Relaxed structures: ScNiSn

Films of ScNiSn with (10-10) faces were cut to different thicknesses. Each has the bulk's composition, and bare surfaces. The in-plane lattice was held at the bulk's, and all atoms relaxed.

ScNiSn (P-62m), relaxed in r2SCAN+rVV10:
{"group": "P-62m", "cell": {"a": 7.122, "c": 3.56}, "sites": [["Ni", "1a", 0, 0, 0], ["Ni", "2d", "1/3", "2/3", 0.5], ["Sc", "3f", 0, 0.6024, 0], ["Sn", "3g", 0, 0.268, 0.5]]}

The (10-10) surface of ScNiSn (P-62m), 6.2 Å film, relaxed in r2SCAN:
9
Lattice="7.1409 0 0 0 3.58 0 0 0 17.8906" pbc="T T F"
Sc 2.029 0 6.591
Sn 4.55 1.79 7.029
Ni 0.034 1.79 7.114
Ni 3.619 0 8.945
Sc 6.359 0 8.945
Sn 1.787 1.79 8.945
Ni 0.034 1.79 10.777
Sn 4.55 1.79 10.862
Sc 2.029 0 11.299

The (10-10) surface of ScNiSn (P-62m), 6.2 Å film, relaxed in PBEsol:
9
Lattice="7.1126 0 0 0 3.5279 0 0 0 17.8906" pbc="T T F"
Sc 2.006 0 6.591
Sn 4.529 1.764 7.036
Ni 0.03 1.764 7.116
Ni 3.627 0 8.945
Sc 6.347 0 8.945
Sn 1.787 1.764 8.945
Ni 0.03 1.764 10.774
Sn 4.529 1.764 10.855
Sc 2.006 0 11.299

The (10-10) surface of ScNiSn (P-62m), 6.2 Å film, relaxed in r2SCAN+rVV10:
9
Lattice="7.1205 0 0 0 3.5617 0 0 0 17.8906" pbc="T T F"
Sc 2.02 0 6.587
Sn 4.537 1.781 7.035
Ni 0.034 1.781 7.113
Ni 3.613 0 8.945
Sc 6.344 0 8.945
Sn 1.782 1.781 8.945
Ni 0.034 1.781 10.777
Sn 4.537 1.781 10.856
Sc 2.02 0 11.304

The (10-10) surface of ScNiSn (P-62m), 12.3 Å film, relaxed in r2SCAN:
18
Lattice="7.1409 0 0 0 3.58 0 0 0 24.0499" pbc="T T F"
Sc 1.991 0 6.618
Sn 4.536 1.79 7.009
Ni 0.021 1.79 7.079
Ni 3.589 0 8.892
Sc 6.389 0 8.858
Sn 1.705 1.79 9.012
Sn 4.552 1.79 10.558
Ni 0.022 1.79 11.003
Sc 2.189 0 11.434
Sc 5.759 0 12.616
Ni 3.592 1.79 13.047
Sn 0.982 1.79 13.492
Sn 5.275 1.79 15.038
Ni 0.018 0 15.158
Sc 2.818 0 15.192
Sn 0.965 1.79 17.041
Ni 3.591 1.79 16.971
Sc 5.562 0 17.432

The (10-10) surface of ScNiSn (P-62m), 12.3 Å film, relaxed in PBEsol:
18
Lattice="7.1126 0 0 0 3.5279 0 0 0 24.0499" pbc="T T F"
Sc 1.96 0 6.617
Sn 4.513 1.764 7.018
Ni 0.014 1.764 7.09
Ni 3.582 0 8.901
Sc 6.368 0 8.865
Sn 1.696 1.764 9.019
Sn 4.545 1.764 10.564
Ni 0.029 1.764 11.015
Sc 2.186 0 11.435
Sc 5.742 0 12.615
Ni 3.586 1.764 13.035
Sn 0.989 1.764 13.486
Sn 5.252 1.764 15.031
Ni 0.026 0 15.149
Sc 2.812 0 15.185
Sn 0.957 1.764 17.032
Ni 3.57 1.764 16.96
Sc 5.516 0 17.433

The (10-10) surface of ScNiSn (P-62m), 12.3 Å film, relaxed in r2SCAN+rVV10:
18
Lattice="7.1205 0 0 0 3.5617 0 0 0 24.0499" pbc="T T F"
Sc 1.98 0 6.614
Sn 4.524 1.781 7.018
Ni 0.02 1.781 7.084
Ni 3.58 0 8.898
Sc 6.372 0 8.866
Sn 1.699 1.781 9.016
Sn 4.54 1.781 10.561
Ni 0.023 1.781 11.007
Sc 2.182 0 11.434
Sc 5.742 0 12.616
Ni 3.584 1.781 13.043
Sn 0.98 1.781 13.489
Sn 5.26 1.781 15.034
Ni 0.02 0 15.152
Sc 2.812 0 15.184
Sn 0.964 1.781 17.032
Ni 3.58 1.781 16.966
Sc 5.54 0 17.436

The (10-10) surface of ScNiSn (P-62m), 18.5 Å film, relaxed in r2SCAN:
27
Lattice="7.1409 0 0 0 3.58 0 0 0 30.2092" pbc="T T F"
Sc 1.982 0 6.602
Sn 4.526 1.79 6.995
Ni 0.01 1.79 7.066
Sc 6.379 0 8.847
Ni 3.582 0 8.88
Sn 1.698 1.79 8.997
Sn 4.551 1.79 10.55
Ni 0.012 1.79 10.986
Sc 2.189 0 11.411
Sc 5.731 0 12.638
Ni 3.59 1.79 13.04
Sn 0.967 1.79 13.451
Ni 0.015 0 15.105
Sc 2.858 0 15.105
Sn 5.242 1.79 15.105
Sn 0.967 1.79 16.758
Ni 3.59 1.79 17.17
Sc 5.731 0 17.571
Sc 2.189 0 18.798
Ni 0.012 1.79 19.223
Sn 4.551 1.79 19.659
Sn 1.698 1.79 21.212
Ni 3.582 0 21.329
Sc 6.379 0 21.362
Ni 0.01 1.79 23.143
Sn 4.526 1.79 23.215
Sc 1.982 0 23.607

The (10-10) surface of ScNiSn (P-62m), 18.5 Å film, relaxed in PBEsol:
27
Lattice="7.1126 0 0 0 3.5279 0 0 0 30.2092" pbc="T T F"
Sc 1.95 0 6.615
Sn 4.502 1.764 7.019
Ni 0.002 1.764 7.091
Ni 3.573 0 8.903
Sc 6.357 0 8.869
Sn 1.688 1.764 9.017
Sn 4.54 1.764 10.571
Ni 0.017 1.764 11.006
Sc 2.182 0 11.425
Sc 5.715 0 12.65
Ni 3.579 1.764 13.046
Sn 0.971 1.764 13.455
Ni 0.017 0 15.105
Sc 2.849 0 15.105
Sn 5.22 1.764 15.105
Sn 0.971 1.764 16.754
Ni 3.579 1.764 17.163
Sc 5.715 0 17.559
Sc 2.182 0 18.784
Ni 0.017 1.764 19.203
Sn 4.54 1.764 19.638
Sn 1.688 1.764 21.192
Ni 3.573 0 21.306
Sc 6.357 0 21.34
Ni 0.002 1.764 23.118
Sn 4.502 1.764 23.19
Sc 1.95 0 23.594

The (10-10) surface of ScNiSn (P-62m), 18.5 Å film, relaxed in r2SCAN+rVV10:
27
Lattice="7.1205 0 0 0 3.5617 0 0 0 30.2092" pbc="T T F"
Sc 1.971 0 6.607
Sn 4.515 1.781 7.012
Ni 0.01 1.781 7.08
Ni 3.573 0 8.895
Sc 6.362 0 8.864
Sn 1.692 1.781 9.01
Sn 4.538 1.781 10.563
Ni 0.013 1.781 10.997
Sc 2.181 0 11.421
Sc 5.716 0 12.645
Ni 3.58 1.781 13.045
Sn 0.965 1.781 13.456
Ni 0.015 0 15.105
Sc 2.851 0 15.105
Sn 5.228 1.781 15.105
Sn 0.965 1.781 16.753
Ni 3.58 1.781 17.164
Sc 5.716 0 17.564
Sc 2.181 0 18.788
Ni 0.013 1.781 19.212
Sn 4.538 1.781 19.647
Sn 1.692 1.781 21.2
Ni 3.573 0 21.314
Sc 6.362 0 21.345
Ni 0.01 1.781 23.129
Sn 4.515 1.781 23.197
Sc 1.971 0 23.602
